Relaxed structures: SrZrO3

In SrZrO3, one Zr atom in 8 was replaced by V, In or Ta. All runs used one cell of 40 atoms, in which the atoms and the lattice relaxed.

V substituting for Zr in SrZrO3 (Pm-3m), 1 in 8, spin-polarized, relaxed in PBE (Quantum ESPRESSO):
{"group": "Pm-3m", "cell": {"a": 8.275}, "sites": [["O", "6e", 0, 0, 0.2394], ["O", "6f", 0.2491, 0.5, 0.5], ["O", "12h", 0, 0.2488, 0.5], ["Sr", "8g", 0.2456, 0.2456, 0.2456], ["V", "1a", 0, 0, 0], ["Zr", "1b", 0.5, 0.5, 0.5], ["Zr", "3c", 0, 0.5, 0.5], ["Zr", "3d", 0, 0, 0.5]]}

In substituting for Zr in SrZrO3 (Pm-3m), 1 in 8, relaxed in PBE (Quantum ESPRESSO):
{"group": "Pm-3m", "cell": {"a": 8.359}, "sites": [["In", "1a", 0, 0, 0], ["O", "6e", 0, 0, 0.255], ["O", "6f", 0.2498, 0.5, 0.5], ["O", "12h", 0, 0.2506, 0.5], ["Sr", "8g", 0.2455, 0.2455, 0.2455], ["Zr", "1b", 0.5, 0.5, 0.5], ["Zr", "3c", 0, 0.5, 0.5], ["Zr", "3d", 0, 0, 0.5]]}

Ta substituting for Zr in SrZrO3 (Pm-3m), 1 in 8, relaxed in PBE (Quantum ESPRESSO):
{"group": "Pm-3m", "cell": {"a": 8.316}, "sites": [["O", "6e", 0, 0, 0.2426], ["O", "6f", 0.2499, 0.5, 0.5], ["O", "12h", 0, 0.2492, 0.5], ["Sr", "8g", 0.2521, 0.2521, 0.2521], ["Ta", "1a", 0, 0, 0], ["Zr", "1b", 0.5, 0.5, 0.5], ["Zr", "3c", 0, 0.5, 0.5], ["Zr", "3d", 0, 0, 0.5]]}
